Ta2O4S (C2/m)

The starting structure is that of Ta2O5 (I4/mmm), with 1/5 of the O replaced by S in one ordered arrangement.

Method
ABINIT relaxed the cell in PBEsol, with PseudoDojo v0.4.1 norm-conserving pseudopotentials, a 42 Ha cutoff and 0.02 eV Gaussian smearing. That geometry also served for the hybrid r2SCANh (VASP). A copy was also relaxed with the machine-learned potential SevenNet-0.

Computing times, on virtual CPUs of a shared server
Method | k-points | One run
PBEsol (ABINIT) | 5×5×5 | 3.3 min on 16 CPUs
r2SCANh (VASP) | 3×3×3 | not given
SevenNet-0 | n/a | under 1 s on 1 CPU
One run is the wall time to compute the 7-atom cell from scratch, at fixed geometry with those k-points, plus any analysis of its bands, orbitals and charges, which differs between methods.

A machine-learned potential finds that this structure, once disturbed, distorts and gains at least 164 meV per atom. The formation energy's elemental references include the S8 molecule.

Structure
The crystal is monoclinic, C2/m (No. 12), with a = 8.382 Å, b = 7.327 Å, c = 5.954 Å, β = 127.2°. Its sites are O 2a (0, 0, 0), 2c (0, 0, 1/2), 4f (1/4, 1/4, 1/2); S 2d (0, 1/2, 1/2); Ta 4i (0.178, 0, 0.395). Ta has 4 O at 1.87 to 1.93 and 1 S at 2.38 Å.

Properties
Property | Method and value
Band gap (eV) | PBEsol gives 0.00, r2SCANh gives 0.67
Formation energy (eV/atom) | PBEsol gives −2.247, SevenNet-0 gives −2.327
Volume per atom (Å³) | PBEsol gives 20.80, SevenNet-0 gives 21.29
Bulk modulus (GPa) | SevenNet-0 gives 114
Highest TO phonon at Γ (cm⁻¹) | SevenNet-0 gives 925

It has no band gap in PBEsol. mBJ in the program VASP has no result, as it failed a test of convergence.

Stability
At 0 K, PBEsol in the program VASP finds it unstable, with imaginary vibration at the zone centre (down to 316i cm⁻¹).